Relaxed structures: Ga2Al5P2As5

A uniaxial stress strained Ga2Al5P2As5 along [1-100]. Positive strain is tensile. Indices refer to the conventional cell of the ordered crystal (R3m). The atoms and the rest of the lattice relaxed, so that the only stress is the imposed one.

Ga2Al5P2As5 (R3m), -1.5% uniaxial strain along [1-100], relaxed in PBE (VASP):
14
Lattice="3.4211 -0.0109 2.0149 0 0 4.0298 -1.0675 -22.9616 -2.0148" pbc="T T T"
P 0.067 -22.076 0
Al 0.066 -19.687 0
As 0.032 -12.363 0
Ga 0.036 -9.879 0.001
As 0.004 -2.336 -0.001
P 1.195 -18.94 2.015
Al 1.197 -16.553 2.015
As 1.164 -9.016 2.016
Al 1.167 -6.536 2.015
Al 2.359 -22.829 4.029
As 2.324 -15.698 4.03
Al 2.327 -13.218 4.03
As 2.293 -5.693 4.03
Ga 2.297 -3.208 4.029

Ga2Al5P2As5 (R3m), -3% uniaxial strain along [1-100], relaxed in PBE (VASP):
14
Lattice="3.369 -0.0232 2.0258 0 0 4.0516 -0.9655 -23.0074 -2.0258" pbc="T T T"
P 0.144 -22.121 0
Al 0.142 -19.732 -0.001
As 0.069 -12.386 0
Ga 0.079 -9.904 0.001
As 0.011 -2.338 0
Al -0.955 -22.867 2.025
P 1.241 -18.982 2.025
Al 1.245 -16.596 2.025
As 1.176 -9.036 2.027
Al 1.18 -6.558 2.026
As 2.339 -15.736 4.051
Al 2.344 -13.258 4.052
As 2.274 -5.709 4.052
Ga 2.284 -3.227 4.052

Ga2Al5P2As5 (R3m), -4.5% uniaxial strain along [1-100], relaxed in PBE (VASP):
14
Lattice="3.3169 -0.0366 2.038 0 0 4.0758 -0.853 -23.0477 -2.038" pbc="T T T"
P 0.232 -22.161 -0.001
Al 0.229 -19.774 -0.001
As 0.111 -12.406 0
Ga 0.126 -9.927 0.001
As 0.017 -2.339 0
Al -0.835 -22.91 2.037
P 1.296 -19.021 2.037
Al 1.301 -16.636 2.037
As 1.19 -9.056 2.039
Al 1.196 -6.578 2.038
As 2.362 -15.773 4.075
Al 2.368 -13.296 4.076
As 2.256 -5.726 4.076
Ga 2.271 -3.245 4.076

Ga2Al5P2As5 (R3m), -4.5% uniaxial strain along [1-100], other dimensions held, relaxed in PBE (VASP):
14
Lattice="3.3169 0 2.0052 0 0 4.0105 -1.1056 -22.9088 -2.0052" pbc="T T T"
P -0.01 -22.017 0
Al 0.01 -19.646 0
As -0.023 -12.321 0
Ga 0.018 -9.863 0.001
As -0.007 -2.323 0
Al -1.084 -22.774 2.005
P 1.085 -18.885 2.005
Al 1.113 -16.517 2.005
As 1.09 -8.982 2.006
Al 1.127 -6.525 2.005
As 2.183 -15.642 4.01
Al 2.225 -13.185 4.011
As 2.197 -5.661 4.011
Ga 2.238 -3.202 4.011
